Relaxed structures: Ba2UP2O10

In Ba2UP2O10, every Ba atom was replaced by Ca, Sr or Pb. Each began in the structure of Ba2UP2O10, and the atoms and the lattice relaxed within its symmetry.

Ba2UP2O10 (C2/m), relaxed in r2SCAN:
{"group": "C2/m", "cell": {"a": 12.633, "b": 5.457, "c": 7.006, "beta": 103.12}, "sites": [["Ba", "4i", 0.1618, 0, 0.2059], ["O", "4i", 0.0304, 0.5, 0.2627], ["O", "4i", 0.0514, 0, 0.8188], ["O", "4i", 0.2439, 0.5, 0.1262], ["O", "8j", 0.1425, 0.2267, 0.5848], ["P", "4i", 0.1482, 0, 0.7244], ["U", "2d", 0, 0.5, 0.5]]}

Ba2UP2O10 (C2/m), relaxed in LDA+U:
{"group": "C2/m", "cell": {"a": 12.382, "b": 5.378, "c": 6.825, "beta": 103.24}, "sites": [["Ba", "4i", 0.1622, 0, 0.2076], ["O", "4i", 0.0286, 0.5, 0.2564], ["O", "4i", 0.0512, 0, 0.8184], ["O", "4i", 0.2395, 0.5, 0.1185], ["O", "8j", 0.1464, 0.2288, 0.5828], ["P", "4i", 0.1514, 0, 0.7257], ["U", "2d", 0, 0.5, 0.5]]}

Ba2UP2O10 (C2/m), relaxed in HISS:
{"group": "C2/m", "cell": {"a": 12.572, "b": 5.488, "c": 6.987, "beta": 102.87}, "sites": [["Ba", "4i", 0.1628, 0, 0.2046], ["O", "4i", 0.0293, 0.5, 0.2675], ["O", "4i", 0.0514, 0, 0.8196], ["O", "4i", 0.2452, 0.5, 0.1285], ["O", "8j", 0.1413, 0.2242, 0.5854], ["P", "4i", 0.1474, 0, 0.7231], ["U", "2d", 0, 0.5, 0.5]]}

Ca2UP2O10 (C2/m), unstable to distortion according to a learned potential, relaxed in PBEsol:
{"group": "C2/m", "cell": {"a": 11.68, "b": 5.495, "c": 6.307, "beta": 108.8}, "sites": [["Ca", "4i", 0.1594, 0, 0.2291], ["O", "4i", 0.0374, 0.5, 0.2473], ["O", "4i", 0.0433, 0, 0.8191], ["O", "4i", 0.2297, 0.5, 0.032], ["O", "8j", 0.1608, 0.2246, 0.6035], ["P", "4i", 0.1608, 0, 0.7602], ["U", "2d", 0, 0.5, 0.5]]}

Ca2UP2O10 (C2/m), unstable to distortion according to a learned potential, relaxed in LDA+U:
{"group": "C2/m", "cell": {"a": 11.552, "b": 5.473, "c": 6.142, "beta": 109.98}, "sites": [["Ca", "4i", 0.1589, 0, 0.2373], ["O", "4i", 0.0366, 0.5, 0.2435], ["O", "4i", 0.0458, 0, 0.8201], ["O", "4i", 0.2246, 0.5, 0.0177], ["O", "8j", 0.164, 0.2226, 0.6038], ["P", "4i", 0.165, 0, 0.7652], ["U", "2d", 0, 0.5, 0.5]]}

Ca2UP2O10 (C2/m), unstable to distortion according to a learned potential, relaxed in HISS:
{"group": "C2/m", "cell": {"a": 11.704, "b": 5.549, "c": 6.296, "beta": 108.56}, "sites": [["Ca", "4i", 0.1598, 0, 0.2279], ["O", "4i", 0.0336, 0.5, 0.2514], ["O", "4i", 0.0443, 0, 0.8168], ["O", "4i", 0.2326, 0.5, 0.0385], ["O", "8j", 0.1595, 0.2209, 0.6035], ["P", "4i", 0.1597, 0, 0.7563], ["U", "2d", 0, 0.5, 0.5]]}

Sr2UP2O10 (C2/m), unstable to distortion according to a learned potential, relaxed in PBEsol:
{"group": "C2/m", "cell": {"a": 12.108, "b": 5.421, "c": 6.608, "beta": 105.42}, "sites": [["O", "4i", 0.0292, 0.5, 0.2484], ["O", "4i", 0.0484, 0, 0.8204], ["O", "4i", 0.2344, 0.5, 0.0864], ["O", "8j", 0.152, 0.2286, 0.5893], ["P", "4i", 0.1552, 0, 0.7385], ["Sr", "4i", 0.1603, 0, 0.2121], ["U", "2d", 0, 0.5, 0.5]]}

Sr2UP2O10 (C2/m), unstable to distortion according to a learned potential, relaxed in LDA+U:
{"group": "C2/m", "cell": {"a": 11.977, "b": 5.37, "c": 6.452, "beta": 106.34}, "sites": [["O", "4i", 0.0273, 0.5, 0.2442], ["O", "4i", 0.05, 0, 0.8184], ["O", "4i", 0.23, 0.5, 0.0752], ["O", "8j", 0.1559, 0.2287, 0.5903], ["P", "4i", 0.1592, 0, 0.7421], ["Sr", "4i", 0.1598, 0, 0.217], ["U", "2d", 0, 0.5, 0.5]]}

Sr2UP2O10 (C2/m), unstable to distortion according to a learned potential, relaxed in HSE06:
{"group": "C2/m", "cell": {"a": 12.162, "b": 5.492, "c": 6.664, "beta": 104.81}, "sites": [["O", "4i", 0.0279, 0.5, 0.2543], ["O", "4i", 0.049, 0, 0.8214], ["O", "4i", 0.2376, 0.5, 0.0955], ["O", "8j", 0.1493, 0.225, 0.5892], ["P", "4i", 0.153, 0, 0.7348], ["Sr", "4i", 0.1609, 0, 0.2084], ["U", "2d", 0, 0.5, 0.5]]}

Sr2UP2O10 (C2/m), unstable to distortion according to a learned potential, relaxed in HISS:
{"group": "C2/m", "cell": {"a": 12.125, "b": 5.478, "c": 6.603, "beta": 105.15}, "sites": [["O", "4i", 0.0266, 0.5, 0.254], ["O", "4i", 0.0495, 0, 0.8186], ["O", "4i", 0.2371, 0.5, 0.0925], ["O", "8j", 0.1506, 0.2245, 0.5894], ["P", "4i", 0.1542, 0, 0.7349], ["Sr", "4i", 0.1611, 0, 0.2107], ["U", "2d", 0, 0.5, 0.5]]}

Pb2UP2O10 (C2/m), unstable to distortion according to a learned potential, relaxed in PBEsol:
{"group": "C2/m", "cell": {"a": 11.64, "b": 5.345, "c": 8.255, "beta": 105.59}, "sites": [["O", "4i", 0.0482, 0, 0.8668], ["O", "4i", 0.0824, 0.5, 0.3441], ["O", "4i", 0.232, 0.5, 0.0919], ["O", "8j", 0.1365, 0.2326, 0.6576], ["P", "4i", 0.1466, 0, 0.7725], ["Pb", "4i", 0.1681, 0, 0.153], ["U", "2d", 0, 0.5, 0.5]]}

Pb2UP2O10 (C2/m), unstable to distortion according to a learned potential, relaxed in HSE06 (doubtful: it relaxed to a cell whose proportions differ from the given one's by over 8%):
{"group": "C2/m", "cell": {"a": 11.699, "b": 5.406, "c": 8.53, "beta": 106.36}, "sites": [["O", "4i", 0.0468, 0, 0.8687], ["O", "4i", 0.0893, 0.5, 0.3646], ["O", "4i", 0.2366, 0.5, 0.0948], ["O", "8j", 0.13, 0.2298, 0.6657], ["P", "4i", 0.1417, 0, 0.7743], ["Pb", "4i", 0.17, 0, 0.1443], ["U", "2d", 0, 0.5, 0.5]]}

Pb2UP2O10 (C2/m), unstable to distortion according to a learned potential, relaxed in HISS (doubtful: it relaxed to a cell whose proportions differ from the given one's by over 8%):
{"group": "C2/m", "cell": {"a": 11.609, "b": 5.386, "c": 8.545, "beta": 106.31}, "sites": [["O", "4i", 0.0474, 0, 0.8698], ["O", "4i", 0.0908, 0.5, 0.3682], ["O", "4i", 0.2361, 0.5, 0.0946], ["O", "8j", 0.1299, 0.2294, 0.668], ["P", "4i", 0.1422, 0, 0.7755], ["Pb", "4i", 0.1698, 0, 0.1433], ["U", "2d", 0, 0.5, 0.5]]}
